Relaxed structures: Co2GeSi

In Co2GeSi, one Ge atom in 8 (site 2 of 2) was replaced by Cu, Zn or Sb. All runs used one cell of 32 atoms, in which the atoms and the lattice relaxed.

Co2GeSi (R3), relaxed in r2SCAN:
{"group": "R3", "cell": {"a": 6.327, "c": 15.567}, "sites": [["Co", "3a", 0, 0, 0.0682], ["Co", "3a", 0, 0, 0.5747], ["Co", "9b", 0.094, 0.4076, 0.9793], ["Co", "9b", 0.0962, 0.4044, 0.4731], ["Ge", "3a", 0, 0, 0.9206], ["Ge", "9b", 0.0462, 0.7709, 0.1924], ["Si", "3a", 0, 0, 0.4209], ["Si", "9b", 0.0429, 0.7747, 0.6938]]}

Co2GeSi (R3), relaxed in PBEsol:
{"group": "R3", "cell": {"a": 6.323, "c": 15.551}, "sites": [["Co", "3a", 0, 0, 0.0686], ["Co", "3a", 0, 0, 0.5747], ["Co", "9b", 0.0942, 0.4071, 0.9792], ["Co", "9b", 0.0965, 0.4041, 0.4731], ["Ge", "3a", 0, 0, 0.9205], ["Ge", "9b", 0.046, 0.7711, 0.1925], ["Si", "3a", 0, 0, 0.4209], ["Si", "9b", 0.0432, 0.7743, 0.6937]]}

Cu substituting for Ge (site 2 of 2) in Co2GeSi (R3), 1 in 8, spin-polarized, relaxed in r2SCAN (doubtful):
{"group": "R3", "cell": {"a": 6.308, "c": 31.49}, "sites": [["Co", "3a", 0, 0, 0.2121], ["Co", "3a", 0, 0, 0.4678], ["Co", "3a", 0, 0, 0.7121], ["Co", "3a", 0, 0, 0.9636], ["Co", "9b", 0.0812, 0.6893, 0.7658], ["Co", "9b", 0.0956, 0.6859, 0.2641], ["Co", "9b", 0.0959, 0.6786, 0.0088], ["Co", "9b", 0.0975, 0.6892, 0.5102], ["Cu", "3a", 0, 0, 0.04], ["Ge", "3a", 0, 0, 0.5405], ["Ge", "9b", 0.0301, 0.2785, 0.402], ["Ge", "9b", 0.0487, 0.2776, 0.9036], ["Si", "3a", 0, 0, 0.2885], ["Si", "3a", 0, 0, 0.7887], ["Si", "9b", 0.0408, 0.2662, 0.1527], ["Si", "9b", 0.0523, 0.4393, 0.3216]]}

Cu substituting for Ge (site 2 of 2) in Co2GeSi (R3), 1 in 8, spin-polarized, relaxed in PBEsol (doubtful):
{"group": "R3", "cell": {"a": 6.291, "c": 31.347}, "sites": [["Co", "3a", 0, 0, 0.2121], ["Co", "3a", 0, 0, 0.4673], ["Co", "3a", 0, 0, 0.7123], ["Co", "3a", 0, 0, 0.9632], ["Co", "9b", 0.0833, 0.6939, 0.7654], ["Co", "9b", 0.0953, 0.6767, 0.0095], ["Co", "9b", 0.0965, 0.688, 0.5105], ["Co", "9b", 0.0975, 0.692, 0.2639], ["Cu", "3a", 0, 0, 0.0399], ["Ge", "3a", 0, 0, 0.5405], ["Ge", "9b", 0.0287, 0.2764, 0.4022], ["Ge", "9b", 0.0469, 0.2757, 0.9037], ["Si", "3a", 0, 0, 0.2887], ["Si", "3a", 0, 0, 0.7891], ["Si", "9b", 0.0426, 0.268, 0.1526], ["Si", "9b", 0.0518, 0.4402, 0.3212]]}

Zn substituting for Ge (site 2 of 2) in Co2GeSi (R3), 1 in 8, spin-polarized, relaxed in r2SCAN:
{"group": "R3", "cell": {"a": 6.319, "c": 31.415}, "sites": [["Co", "3a", 0, 0, 0.0353], ["Co", "3a", 0, 0, 0.2881], ["Co", "3a", 0, 0, 0.5324], ["Co", "3a", 0, 0, 0.788], ["Co", "9b", 0.0136, 0.7633, 0.6576], ["Co", "9b", 0.0202, 0.7513, 0.9011], ["Co", "9b", 0.0226, 0.7647, 0.1564], ["Co", "9b", 0.0236, 0.7608, 0.4031], ["Ge", "3a", 0, 0, 0.4592], ["Ge", "9b", 0.0933, 0.3887, 0.2641], ["Ge", "9b", 0.1031, 0.3895, 0.7626], ["Si", "3a", 0, 0, 0.2113], ["Si", "3a", 0, 0, 0.7115], ["Si", "9b", 0.1079, 0.3911, 0.013], ["Si", "9b", 0.1081, 0.4006, 0.5135], ["Zn", "3a", 0, 0, 0.9598]]}

Zn substituting for Ge (site 2 of 2) in Co2GeSi (R3), 1 in 8, spin-polarized, relaxed in PBEsol (doubtful):
{"group": "R3", "cell": {"a": 6.304, "c": 31.303}, "sites": [["Co", "3a", 0, 0, 0.2123], ["Co", "3a", 0, 0, 0.4669], ["Co", "3a", 0, 0, 0.7122], ["Co", "3a", 0, 0, 0.9642], ["Co", "9b", 0.0868, 0.6923, 0.765], ["Co", "9b", 0.0952, 0.6794, 0.0095], ["Co", "9b", 0.0957, 0.6874, 0.5106], ["Co", "9b", 0.0963, 0.6914, 0.2636], ["Ge", "3a", 0, 0, 0.5402], ["Ge", "9b", 0.0364, 0.2761, 0.4029], ["Ge", "9b", 0.0466, 0.2757, 0.9037], ["Si", "3a", 0, 0, 0.2888], ["Si", "3a", 0, 0, 0.7892], ["Si", "9b", 0.0426, 0.2682, 0.1528], ["Si", "9b", 0.0507, 0.2763, 0.6539], ["Zn", "3a", 0, 0, 0.0402]]}

Sb substituting for Ge (site 2 of 2) in Co2GeSi (R3), 1 in 8, relaxed in r2SCAN:
{"group": "R3", "cell": {"a": 6.354, "c": 31.487}, "sites": [["Co", "3a", 0, 0, 0.037], ["Co", "3a", 0, 0, 0.2876], ["Co", "3a", 0, 0, 0.5338], ["Co", "3a", 0, 0, 0.7873], ["Co", "9b", 0.0132, 0.7611, 0.657], ["Co", "9b", 0.0206, 0.7604, 0.1559], ["Co", "9b", 0.0258, 0.7634, 0.404], ["Co", "9b", 0.0261, 0.7613, 0.9011], ["Ge", "3a", 0, 0, 0.4605], ["Ge", "9b", 0.104, 0.3911, 0.7634], ["Ge", "9b", 0.1106, 0.3914, 0.2616], ["Sb", "3a", 0, 0, 0.9608], ["Si", "3a", 0, 0, 0.2095], ["Si", "3a", 0, 0, 0.7113], ["Si", "9b", 0.1071, 0.3975, 0.5126], ["Si", "9b", 0.1122, 0.404, 0.0153]]}

Sb substituting for Ge (site 2 of 2) in Co2GeSi (R3), 1 in 8, relaxed in PBEsol:
{"group": "R3", "cell": {"a": 6.349, "c": 31.441}, "sites": [["Co", "3a", 0, 0, 0.0371], ["Co", "3a", 0, 0, 0.2876], ["Co", "3a", 0, 0, 0.534], ["Co", "3a", 0, 0, 0.7873], ["Co", "9b", 0.0143, 0.7616, 0.6569], ["Co", "9b", 0.0213, 0.7606, 0.1558], ["Co", "9b", 0.0263, 0.7636, 0.4039], ["Co", "9b", 0.0267, 0.7615, 0.9011], ["Ge", "3a", 0, 0, 0.4604], ["Ge", "9b", 0.1042, 0.3915, 0.7634], ["Ge", "9b", 0.1106, 0.3918, 0.2617], ["Sb", "3a", 0, 0, 0.9607], ["Si", "3a", 0, 0, 0.2095], ["Si", "3a", 0, 0, 0.7113], ["Si", "9b", 0.1066, 0.3968, 0.5126], ["Si", "9b", 0.1114, 0.4031, 0.0152]]}
